Relaxed structures: CaMg2AsSb

Films of CaMg2AsSb with (11-20) faces were cut to different thicknesses. Each has the bulk's composition, and bare surfaces. The in-plane lattice was held at the bulk's, and all atoms relaxed.

The (11-20) surface of CaMg2AsSb (P3m1), 6.7 Å film, relaxed in HSE06:
15
Lattice="7.3463 0 0 0 7.81 0 0 0 17.4916" pbc="T T F"
Sb 1.978 1.425 6.226
As 5.568 6.433 6.501
Mg 2.956 6.641 6.561
Mg 4.746 1.081 6.748
Ca 7.284 3.955 6.71
Ca 0.066 0.008 8.746
Mg 2.771 2.481 8.746
As 5.595 2.625 8.746
Sb 1.897 5.185 8.746
Mg 4.817 5.302 8.746
Mg 4.746 1.081 10.744
Ca 7.284 3.955 10.782
Mg 2.956 6.641 10.93
As 5.568 6.433 10.991
Sb 1.978 1.425 11.266

The (11-20) surface of CaMg2AsSb (P3m1), 6.7 Å film, relaxed in PBEsol:
15
Lattice="7.2504 0 0 0 7.7729 0 0 0 17.4916" pbc="T T F"
Sb 1.916 1.419 6.228
As 5.53 6.403 6.502
Mg 2.911 6.601 6.557
Mg 4.696 1.088 6.733
Ca 7.185 3.934 6.716
Ca 0.058 0.006 8.746
Mg 2.724 2.461 8.746
As 5.541 2.614 8.746
Sb 1.852 5.161 8.746
Mg 4.767 5.278 8.746
Mg 4.696 1.088 10.759
Ca 7.185 3.934 10.775
Mg 2.911 6.601 10.935
As 5.53 6.403 10.989
Sb 1.916 1.419 11.263

The (11-20) surface of CaMg2AsSb (P3m1), 6.7 Å film, relaxed in r2SCAN:
15
Lattice="7.3488 0 0 0 7.8039 0 0 0 17.4916" pbc="T T F"
Sb 1.976 1.425 6.233
As 5.571 6.428 6.517
Mg 2.962 6.633 6.557
Mg 4.748 1.082 6.742
Ca 7.284 3.954 6.71
Ca 0.061 0.005 8.746
Mg 2.781 2.489 8.746
As 5.597 2.618 8.746
Sb 1.896 5.186 8.746
Mg 4.811 5.284 8.746
Mg 4.748 1.082 10.749
Ca 7.284 3.954 10.781
Mg 2.962 6.633 10.934
As 5.571 6.428 10.974
Sb 1.976 1.425 11.258

The (11-20) surface of CaMg2AsSb (P3m1), 9.0 Å film, relaxed in HSE06:
20
Lattice="7.3463 0 0 0 7.81 0 0 0 19.7373" pbc="T T F"
Sb 1.96 1.399 6.176
As 5.563 6.432 6.6
Mg 2.955 6.628 6.64
Mg 4.74 1.1 6.69
Ca 7.3 3.957 6.764
Ca 0.043 0.022 8.583
Mg 2.841 2.571 8.585
As 5.587 2.605 8.695
Sb 1.888 5.205 8.781
Mg 4.813 5.226 8.813
Mg 4.813 1.321 10.924
Sb 1.888 1.3 10.956
As 5.587 6.51 11.043
Ca 0.043 3.927 11.154
Mg 2.841 6.476 11.152
Ca 7.3 0.052 12.974
Mg 4.74 5.005 13.048
As 5.563 2.527 13.137
Mg 2.955 2.723 13.097
Sb 1.96 5.304 13.561

The (11-20) surface of CaMg2AsSb (P3m1), 9.0 Å film, relaxed in PBEsol:
20
Lattice="7.2504 0 0 0 7.7729 0 0 0 19.7373" pbc="T T F"
Sb 1.902 1.397 6.186
As 5.516 6.397 6.608
Mg 2.905 6.591 6.648
Mg 4.696 1.106 6.679
Ca 7.205 3.937 6.773
Ca 0.035 0.019 8.598
Mg 2.801 2.558 8.588
As 5.545 2.593 8.704
Sb 1.835 5.182 8.794
Mg 4.756 5.198 8.82
Sb 1.835 1.295 10.943
Mg 4.756 1.312 10.917
As 5.545 6.48 11.034
Ca 0.035 3.905 11.139
Mg 2.801 6.444 11.149
Ca 7.205 0.051 12.964
As 5.516 2.511 13.129
Mg 2.905 2.705 13.089
Mg 4.696 4.993 13.058
Sb 1.902 5.283 13.551

The (11-20) surface of CaMg2AsSb (P3m1), 9.0 Å film, relaxed in r2SCAN:
20
Lattice="7.3488 0 0 0 7.8039 0 0 0 19.7373" pbc="T T F"
Sb 1.958 1.398 6.186
As 5.565 6.429 6.618
Mg 2.961 6.618 6.635
Mg 4.743 1.101 6.69
Ca 7.298 3.957 6.766
Ca 0.044 0.02 8.585
Mg 2.845 2.573 8.59
As 5.588 2.602 8.696
Sb 1.889 5.204 8.779
Mg 4.811 5.217 8.818
Mg 4.811 1.315 10.919
Sb 1.889 1.302 10.958
As 5.588 6.504 11.042
Mg 2.845 6.475 11.147
Ca 0.044 3.922 11.152
Ca 7.298 0.055 12.971
Mg 4.743 5.003 13.048
As 5.565 2.527 13.12
Mg 2.961 2.716 13.103
Sb 1.958 5.3 13.551

The (11-20) surface of CaMg2AsSb (P3m1), 11.2 Å film, relaxed in HSE06:
25
Lattice="7.3463 0 0 0 7.81 0 0 0 21.9831" pbc="T T F"
Sb 1.975 1.411 6.184
As 5.572 6.434 6.555
Mg 2.956 6.627 6.573
Mg 4.738 1.087 6.739
Ca 7.286 3.939 6.743
Ca 0.046 0.012 8.634
Mg 2.829 2.545 8.63
Sb 1.889 5.197 8.724
As 5.585 2.611 8.756
Mg 4.815 5.254 8.77
Sb 1.893 1.329 10.992
Mg 4.811 1.277 10.992
Ca 7.325 3.912 10.992
Mg 2.892 6.548 10.992
As 5.594 6.513 10.992
As 5.585 2.611 13.227
Mg 4.815 5.254 13.214
Ca 0.046 0.012 13.349
Sb 1.889 5.197 13.26
Mg 2.829 2.545 13.353
Mg 4.738 1.087 15.244
Ca 7.286 3.939 15.24
As 5.572 6.434 15.428
Mg 2.956 6.627 15.41
Sb 1.975 1.411 15.799

The (11-20) surface of CaMg2AsSb (P3m1), 11.2 Å film, relaxed in PBEsol:
25
Lattice="7.2504 0 0 0 7.7729 0 0 0 21.9831" pbc="T T F"
Sb 1.915 1.407 6.198
As 5.528 6.4 6.567
Mg 2.907 6.588 6.586
Mg 4.692 1.093 6.73
Ca 7.189 3.919 6.759
Mg 2.785 2.529 8.638
Ca 0.039 0.011 8.654
Sb 1.839 5.172 8.742
As 5.538 2.598 8.766
Mg 4.762 5.227 8.781
Sb 1.834 1.324 10.992
Mg 4.751 1.276 10.992
Ca 7.225 3.892 10.992
Mg 2.859 6.521 10.992
As 5.561 6.488 10.992
As 5.538 2.598 13.217
Sb 1.839 5.172 13.241
Mg 4.762 5.227 13.202
Ca 0.039 0.011 13.329
Mg 2.785 2.529 13.345
Ca 7.189 3.919 15.224
Mg 4.692 1.093 15.254
As 5.528 6.4 15.416
Mg 2.907 6.588 15.397
Sb 1.915 1.407 15.785

The (11-20) surface of CaMg2AsSb (P3m1), 11.2 Å film, relaxed in r2SCAN:
25
Lattice="7.3488 0 0 0 7.8039 0 0 0 21.9831" pbc="T T F"
Sb 1.974 1.41 6.194
As 5.575 6.431 6.574
Mg 2.963 6.618 6.571
Mg 4.741 1.089 6.737
Ca 7.284 3.939 6.745
Ca 0.044 0.01 8.638
Mg 2.834 2.547 8.634
Sb 1.889 5.195 8.722
As 5.587 2.607 8.758
Mg 4.812 5.244 8.776
Sb 1.894 1.328 10.992
Mg 4.811 1.276 10.992
Ca 7.329 3.909 10.992
Mg 2.892 6.541 10.992
As 5.592 6.506 10.992
As 5.587 2.607 13.225
Mg 4.812 5.244 13.207
Ca 0.044 0.01 13.345
Mg 2.834 2.547 13.349
Sb 1.889 5.195 13.261
Mg 4.741 1.089 15.246
Ca 7.284 3.939 15.238
As 5.575 6.431 15.409
Mg 2.963 6.618 15.413
Sb 1.974 1.41 15.789

The (11-20) surface of CaMg2AsSb (P3m1), 13.5 Å film, relaxed in HSE06:
30
Lattice="7.3463 0 0 0 7.81 0 0 0 24.2289" pbc="T T F"
Sb 1.975 1.408 6.165
As 5.572 6.436 6.585
Mg 2.957 6.627 6.591
Mg 4.74 1.094 6.718
Ca 7.291 3.947 6.745
Ca 0.055 0.017 8.607
Mg 2.832 2.555 8.6
As 5.588 2.61 8.733
Sb 1.889 5.199 8.732
Mg 4.815 5.246 8.797
Sb 1.886 1.311 10.948
Mg 4.811 1.287 10.959
Ca 7.331 3.908 11.036
Mg 2.884 6.522 11.03
As 5.582 6.503 11.046
Ca 7.331 0.003 13.193
Mg 2.884 2.617 13.199
As 5.582 2.598 13.183
Sb 1.886 5.216 13.281
Mg 4.811 5.192 13.27
Mg 4.815 1.341 15.432
Sb 1.889 1.294 15.497
As 5.588 6.515 15.496
Ca 0.055 3.923 15.622
Mg 2.832 6.46 15.629
Ca 7.291 0.042 17.484
Mg 4.74 4.999 17.511
As 5.572 2.531 17.644
Mg 2.957 2.722 17.638
Sb 1.975 5.313 18.064

The (11-20) surface of CaMg2AsSb (P3m1), 13.5 Å film, relaxed in PBEsol:
30
Lattice="7.2504 0 0 0 7.7729 0 0 0 24.2289" pbc="T T F"
Sb 1.914 1.404 6.187
As 5.526 6.401 6.603
Mg 2.907 6.588 6.609
Mg 4.695 1.099 6.716
Ca 7.194 3.925 6.766
Ca 0.046 0.015 8.634
Mg 2.789 2.538 8.616
As 5.542 2.596 8.749
Sb 1.836 5.174 8.755
Mg 4.759 5.216 8.813
Sb 1.831 1.307 10.957
Mg 4.755 1.285 10.964
Ca 7.233 3.89 11.039
Mg 2.848 6.494 11.034
As 5.545 6.476 11.048
Ca 7.233 0.004 13.189
Mg 2.848 2.608 13.194
As 5.545 2.59 13.181
Sb 1.831 5.194 13.272
Mg 4.755 5.171 13.264
Mg 4.759 1.33 15.416
Sb 1.836 1.288 15.474
As 5.542 6.483 15.48
Ca 0.046 3.902 15.595
Mg 2.789 6.425 15.612
Ca 7.194 0.039 17.463
Mg 4.695 4.986 17.513
As 5.526 2.514 17.626
Mg 2.907 2.702 17.62
Sb 1.914 5.29 18.042

The (11-20) surface of CaMg2AsSb (P3m1), 13.5 Å film, relaxed in r2SCAN:
30
Lattice="7.3488 0 0 0 7.8039 0 0 0 24.2289" pbc="T T F"
Sb 1.974 1.407 6.176
As 5.574 6.433 6.605
Mg 2.965 6.618 6.588
Mg 4.744 1.095 6.719
Ca 7.29 3.947 6.748
Ca 0.054 0.017 8.611
Mg 2.838 2.557 8.606
As 5.589 2.607 8.736
Sb 1.889 5.197 8.731
Mg 4.813 5.236 8.804
Sb 1.886 1.31 10.95
Mg 4.811 1.286 10.96
Ca 7.334 3.904 11.037
Mg 2.886 6.516 11.03
As 5.581 6.498 11.047
Ca 7.334 0.002 13.191
Mg 2.886 2.614 13.199
As 5.581 2.596 13.181
Sb 1.886 5.212 13.279
Mg 4.811 5.188 13.268
Mg 4.813 1.334 15.425
Sb 1.889 1.295 15.498
As 5.589 6.509 15.493
Ca 0.054 3.919 15.618
Mg 2.838 6.459 15.623
Ca 7.29 0.045 17.481
Mg 4.744 4.997 17.51
As 5.574 2.531 17.624
Mg 2.965 2.716 17.641
Sb 1.974 5.309 18.053
